Relaxed structures: CoGa

Hydrostatic pressure was applied to CoGa. The atoms and the lattice relaxed at each pressure.

CoGa (Pm-3m), relaxed in SG4 (VASP):
{"group": "Pm-3m", "cell": {"a": 2.842}, "sites": [["Co", "1a", 0, 0, 0], ["Ga", "1b", 0.5, 0.5, 0.5]]}

CoGa (Pm-3m), relaxed in LDA (GPAW):
{"group": "Pm-3m", "cell": {"a": 2.824}, "sites": [["Co", "1a", 0, 0, 0], ["Ga", "1b", 0.5, 0.5, 0.5]]}

CoGa (Pm-3m), relaxed in AM05 (SIESTA):
{"group": "Pm-3m", "cell": {"a": 2.85}, "sites": [["Co", "1a", 0, 0, 0], ["Ga", "1b", 0.5, 0.5, 0.5]]}

CoGa (Pm-3m), at 3 GPa, relaxed in r2SCAN (VASP):
{"group": "Pm-3m", "cell": {"a": 2.83}, "sites": [["Co", "1a", 0, 0, 0], ["Ga", "1b", 0.5, 0.5, 0.5]]}

CoGa (Pm-3m), at 3 GPa, relaxed in PBEsol (VASP):
{"group": "Pm-3m", "cell": {"a": 2.826}, "sites": [["Co", "1a", 0, 0, 0], ["Ga", "1b", 0.5, 0.5, 0.5]]}

CoGa (Pm-3m), at 3 GPa, relaxed in SG4 (VASP):
{"group": "Pm-3m", "cell": {"a": 2.828}, "sites": [["Co", "1a", 0, 0, 0], ["Ga", "1b", 0.5, 0.5, 0.5]]}

CoGa (Pm-3m), at 3 GPa, relaxed in LDA (GPAW):
{"group": "Pm-3m", "cell": {"a": 2.811}, "sites": [["Co", "1a", 0, 0, 0], ["Ga", "1b", 0.5, 0.5, 0.5]]}

CoGa (Pm-3m), at 3 GPa, relaxed in HSE06 (VASP):
{"group": "Pm-3m", "cell": {"a": 2.827}, "sites": [["Co", "1a", 0, 0, 0], ["Ga", "1b", 0.5, 0.5, 0.5]]}

CoGa (Pm-3m), at 6 GPa, relaxed in r2SCAN (VASP):
{"group": "Pm-3m", "cell": {"a": 2.817}, "sites": [["Co", "1a", 0, 0, 0], ["Ga", "1b", 0.5, 0.5, 0.5]]}

CoGa (Pm-3m), at 6 GPa, relaxed in PBEsol (VASP):
{"group": "Pm-3m", "cell": {"a": 2.813}, "sites": [["Co", "1a", 0, 0, 0], ["Ga", "1b", 0.5, 0.5, 0.5]]}

CoGa (Pm-3m), at 6 GPa, relaxed in SG4 (VASP):
{"group": "Pm-3m", "cell": {"a": 2.816}, "sites": [["Co", "1a", 0, 0, 0], ["Ga", "1b", 0.5, 0.5, 0.5]]}

CoGa (Pm-3m), at 6 GPa, relaxed in LDA (GPAW):
{"group": "Pm-3m", "cell": {"a": 2.8}, "sites": [["Co", "1a", 0, 0, 0], ["Ga", "1b", 0.5, 0.5, 0.5]]}

CoGa (Pm-3m), at 6 GPa, relaxed in HSE06 (VASP):
{"group": "Pm-3m", "cell": {"a": 2.814}, "sites": [["Co", "1a", 0, 0, 0], ["Ga", "1b", 0.5, 0.5, 0.5]]}

CoGa (Pm-3m), at 9 GPa, relaxed in r2SCAN (VASP):
{"group": "Pm-3m", "cell": {"a": 2.805}, "sites": [["Co", "1a", 0, 0, 0], ["Ga", "1b", 0.5, 0.5, 0.5]]}

CoGa (Pm-3m), at 9 GPa, relaxed in PBEsol (VASP):
{"group": "Pm-3m", "cell": {"a": 2.802}, "sites": [["Co", "1a", 0, 0, 0], ["Ga", "1b", 0.5, 0.5, 0.5]]}

CoGa (Pm-3m), at 9 GPa, relaxed in SG4 (VASP):
{"group": "Pm-3m", "cell": {"a": 2.804}, "sites": [["Co", "1a", 0, 0, 0], ["Ga", "1b", 0.5, 0.5, 0.5]]}

CoGa (Pm-3m), at 9 GPa, relaxed in LDA (GPAW):
{"group": "Pm-3m", "cell": {"a": 2.789}, "sites": [["Co", "1a", 0, 0, 0], ["Ga", "1b", 0.5, 0.5, 0.5]]}

CoGa (Pm-3m), at 9 GPa, relaxed in HSE06 (VASP):
{"group": "Pm-3m", "cell": {"a": 2.802}, "sites": [["Co", "1a", 0, 0, 0], ["Ga", "1b", 0.5, 0.5, 0.5]]}

CoGa (Pm-3m), at 9 GPa, relaxed in AM05 (SIESTA):
{"group": "Pm-3m", "cell": {"a": 2.808}, "sites": [["Co", "1a", 0, 0, 0], ["Ga", "1b", 0.5, 0.5, 0.5]]}
